Sc3IrZn2 (P4/mmm)

This crystal was derived from Sc3CoZn2 (P4/mmm) by replacing Co by Ir.

How was it computed?
Structure relaxed by PBEsol in the program GPAW. Relaxed separately: the machine-learned potential PET-OMat-S, r2SCAN (VASP) and r2SCAN-L (VASP).

Computing times, on virtual CPUs of a shared Intel Xeon server
Method | k-points | One run
PBEsol (GPAW) | 12×12×4 | 2.6 min on 6 CPUs
r2SCAN (VASP) | 12×12×4 | not given
r2SCAN-L (VASP) | 12×12×4 | not given
PET-OMat-S | n/a | under 1 s on 1 CPU
One run is the wall time to compute the 6-atom cell from scratch, at fixed geometry with those k-points, plus any analysis of its bands, orbitals and charges, which differs between methods.

r2SCAN-L is an orbital-free form of r2SCAN, which takes the density's Laplacian in place of the kinetic energy density. The density of states is a broadened average over interpolated bands, and can be 20% or more from the value at the Fermi level itself. The k-mesh alone can make changes of about 3% in the density of states, so its trend here is hardly resolved.

What does the calculation predict?
Method | Formation energy (eV/atom) | Volume per atom (Å³) | Bulk modulus (GPa) | Density of states at E_F (states/eV per atom)
PBEsol | −0.598 | 17.38 | n/a | 0.71
PET-OMat-S | −0.611 | 18.08 | 93 | n/a
r2SCAN | −0.673 | 17.88 | n/a | 0.61
r2SCAN-L | −0.635 | 17.85 | n/a | 0.68

It has no band gap in PBEsol, and the states at the Fermi level are mainly Sc d and Ir d.

What is known of its stability?
At 0 K, PET-OMat-S finds no imaginary vibration in a supercell of 24 atoms.

Where are the atoms?
data_Sc3IrZn2
_symmetry_space_group_name_H-M 'P4/mmm'
_symmetry_Int_Tables_number 123
_cell_length_a 3.253
_cell_length_b 3.253
_cell_length_c 9.853
_cell_angle_alpha 90
_cell_angle_beta 90
_cell_angle_gamma 90
loop_
_atom_site_label
_atom_site_fract_x
_atom_site_fract_y
_atom_site_fract_z
Sc1 0 0 0
Sc2 0 0 0.3427
Ir1 0.5 0.5 0.5
Zn1 0.5 0.5 0.1686